Relaxed structures: KMnF3

In KMnF3, every Mn atom was replaced by Mg, Co, Ni or Cd. Each began in the structure of KMnF3, and the atoms and the lattice relaxed within its symmetry.

KMnF3 (Pm-3m), spin-polarized, relaxed in PBE (Quantum ESPRESSO):
{"group": "Pm-3m", "cell": {"a": 4.234}, "sites": [["F", "3d", 0, 0, 0.5], ["K", "1b", 0.5, 0.5, 0.5], ["Mn", "1a", 0, 0, 0]]}

KCoF3 (Pm-3m), spin-polarized, relaxed in PBE (Quantum ESPRESSO):
{"group": "Pm-3m", "cell": {"a": 4.099}, "sites": [["Co", "1a", 0, 0, 0], ["F", "3d", 0, 0, 0.5], ["K", "1b", 0.5, 0.5, 0.5]]}

KNiF3 (Pm-3m), spin-polarized, relaxed in PBE (Quantum ESPRESSO):
{"group": "Pm-3m", "cell": {"a": 4.054}, "sites": [["F", "3d", 0, 0, 0.5], ["K", "1b", 0.5, 0.5, 0.5], ["Ni", "1a", 0, 0, 0]]}

KCdF3 (Pm-3m), unstable to distortion according to a learned potential, relaxed in PBE (Quantum ESPRESSO):
{"group": "Pm-3m", "cell": {"a": 4.466}, "sites": [["Cd", "1a", 0, 0, 0], ["F", "3d", 0, 0, 0.5], ["K", "1b", 0.5, 0.5, 0.5]]}

KMgF3 (Pm-3m), held on the lattice of KMnF3, relaxed in PBE (Quantum ESPRESSO):
{"group": "Pm-3m", "cell": {"a": 4.234}, "sites": [["F", "3d", 0, 0, 0.5], ["K", "1b", 0.5, 0.5, 0.5], ["Mg", "1a", 0, 0, 0]]}
